Crystal record: La3Mg4Tb (P4/mmm)

This crystal was modelled from Sr3Mg4Y (P4/mmm) by replacing Sr by La, then replacing Y by Tb.

How was it computed?
We optimised the atoms and lattice with plane-wave PBEsol in our DFT code, keeping the symmetry. For comparison we relaxed it with the hybrid HSEsol (our DFT code) and the machine-learned potential SevenNet-l3i5.

Computing times, on virtual CPUs of a shared AMD EPYC server
Method | k-points | One run
PBEsol (our DFT code) | 9×9×2 | 2.3 min on 1 CPU
HSEsol (our DFT code) | 7×7×2 | 5.7 min on 16 CPUs
SevenNet-l3i5 | n/a | under 1 s on 1 CPU
One run is the wall time to compute the 8-atom cell from scratch, at fixed geometry with those k-points, plus any analysis of its bands, orbitals and charges, which differs between methods.

PBEsol: Without U the 4f levels lie too near the Fermi level. HSEsol: An open 4f shell can settle in one of several states, which need not be the lowest. HSEsol tends to make a metal's bands too wide and its moments too large, so a GGA is often nearer to measurement. HSEsol is HSE06's screened hybrid on PBEsol in place of PBE. Bulk La3Mg4Tb was computed with parallel spins. At its relaxed geometry under PBEsol, the lower of two antiparallel starts ends within 15 meV per magnetic atom, so the true order is left open.

Where are the atoms?
Tetragonal, P4/mmm (No. 123), with a = 3.868 Å, c = 15.537 Å
Mg 2h (1/2, 1/2, 0.1274), 2h (1/2, 1/2, 0.3844)
La 1a (0, 0, 0), 2g (0, 0, 0.2559)
Tb 1b (0, 0, 1/2)

What does the calculation predict?
Property | Method and value
Formation energy (eV/atom) | PBEsol gives −0.082, SevenNet-l3i5 gives −0.107
Spin moment per atom (μB) | PBEsol gives 0.74, HSEsol gives 0.84
Volume per atom (Å³) | PBEsol gives 29.05, HSEsol gives 29.88, SevenNet-l3i5 gives 30.26
Bulk modulus (GPa) | SevenNet-l3i5 gives 37

It has no band gap in PBEsol, and the states at the Fermi level are mainly Tb f and La d. It has none in HSEsol either. PBEsol+U+SOC in the program VASP has no result, as it failed a test of convergence. All-electron LDA in the program FLEUR has no result, as it didn't converge within the allowed steps.

What is known of its stability?
At 0 K, SevenNet-l3i5 finds no imaginary vibration in a supercell of 32 atoms.